Relaxed structures: TiMoN2

In TiMoN2, every Ti atom was replaced by V, Cr, Zr or Hf. Each began in the structure of TiMoN2, and the atoms and the lattice relaxed within its symmetry.

VMoN2 (P-6m2), relaxed in PBEsol (Quantum ESPRESSO):
{"group": "P-6m2", "cell": {"a": 2.827, "c": 5.245}, "sites": [["Mo", "1c", "1/3", "2/3", 0], ["N", "2i", "2/3", "1/3", 0.2572], ["V", "1b", 0, 0, 0.5]]}

VMoN2 (P-6m2), relaxed in LDA (VASP):
{"group": "P-6m2", "cell": {"a": 2.815, "c": 5.219}, "sites": [["Mo", "1c", "1/3", "2/3", 0], ["N", "2i", "2/3", "1/3", 0.257], ["V", "1b", 0, 0, 0.5]]}

CrMoN2 (P-6m2), spin-polarized, not the ground state, unstable to distortion according to a learned potential, relaxed in LDA (VASP):
{"group": "P-6m2", "cell": {"a": 2.808, "c": 5.166}, "sites": [["Cr", "1b", 0, 0, 0.5], ["Mo", "1c", "1/3", "2/3", 0], ["N", "2i", "2/3", "1/3", 0.259]]}

CrMoN2 (P-6m2), held on the lattice of TiMoN2, spin-polarized, relaxed in PBEsol (Quantum ESPRESSO):
{"group": "P-6m2", "cell": {"a": 2.867, "c": 5.34}, "sites": [["Cr", "1b", 0, 0, 0.5], ["Mo", "1c", "1/3", "2/3", 0], ["N", "2i", "2/3", "1/3", 0.2561]]}

CrMoN2 (P-6m2), held on the lattice of TiMoN2, spin-polarized, relaxed in LDA (VASP):
{"group": "P-6m2", "cell": {"a": 2.852, "c": 5.314}, "sites": [["Cr", "1b", 0, 0, 0.5], ["Mo", "1c", "1/3", "2/3", 0], ["N", "2i", "2/3", "1/3", 0.2565]]}
